Cubic BaSrInAsO6 from first principles

This crystal was modelled from Ba2LuBiO6 (R-3) by replacing Bi by As, then replacing 50% of the Ba by Sr in an ordered pattern, then replacing Lu by In.

Method
Our DFT code relaxed the cell in r2SCAN, with our DFT code's soft PAW datasets, plane waves to 500 eV, Gaussian smearing of 0.02 eV. That geometry also served for G0W0@r2SCAN (VASP). A copy was also relaxed with PBEsol (our DFT code).

Computing times, on virtual CPUs of a shared Intel Xeon server
Method | k-points | One run
r2SCAN (our DFT code) | 6×6×6 | 54 s on 1 CPU
PBEsol (our DFT code) | 6×6×6 | 40 s on 1 CPU
r2SCAN+D3(BJ)-ATM (our DFT code) | 6×6×6 | 2.1 min on 1 CPU
MS-B86bl (VASP) | 6×6×6 | not given
DD-PBE0 (VASP) | 3×3×3 | not given
HSE06 (VASP) | 3×3×3 | not given
G0W0@r2SCAN (VASP) | 4×4×4 | not given
QSGW (VASP) | 2×2×2 | not given
One run is the wall time to compute the 10-atom cell from scratch, at fixed geometry with those k-points, plus any analysis of its bands, orbitals and charges, which differs between methods. One run of DD-PBE0 (VASP) leaves out the run for its permittivity. Semilocal runs correct the energies, forces and stresses of HSE06 (VASP) for a coarse k-mesh, and a single run's time leaves them out.

The G0W0@r2SCAN gap is rough, as its basis and k-mesh aren't fully converged.

Properties
Property | r2SCAN | G0W0@r2SCAN | PBEsol
Band gap (eV) | 0.99 | 2.18 | 0.33
Formation energy (eV/atom) | −2.281 | n/a | −2.132
Volume per atom (Å³) | 12.74 | n/a | 12.67
Bulk modulus (GPa) | n/a | n/a | 153
Harmonic-mean electron mass (m_e) | 0.190 | n/a | 0.148
Shear modulus (GPa) | n/a | n/a | 87

In r2SCAN the gap is direct; the valence edge is mainly O p; the conduction edge is mainly In s, As s and O s. QSGW tends to overestimate gaps. The self-consistent QSGW in the program VASP gives a band gap of 3.20 eV.

Stability
At 0 K, r2SCAN finds it unstable, with imaginary vibration at the zone centre (down to 65i cm⁻¹).

Structure
The crystal is cubic (F-43m). Its primitive cell in POSCAR format:
BaSrInAsO6
1.0
2.8243 1.6306 4.612
-2.8243 1.6306 4.612
0 -3.2612 4.612
O Sr Ba In As
6 1 1 1 1
Direct
0.2683 0.7317 0.7317
0.7317 0.2683 0.2683
0.7317 0.2683 0.7317
0.2683 0.7317 0.2683
0.7317 0.7317 0.2683
0.2683 0.2683 0.7317
0.25 0.25 0.25
0.75 0.75 0.75
0 0 0
0.5 0.5 0.5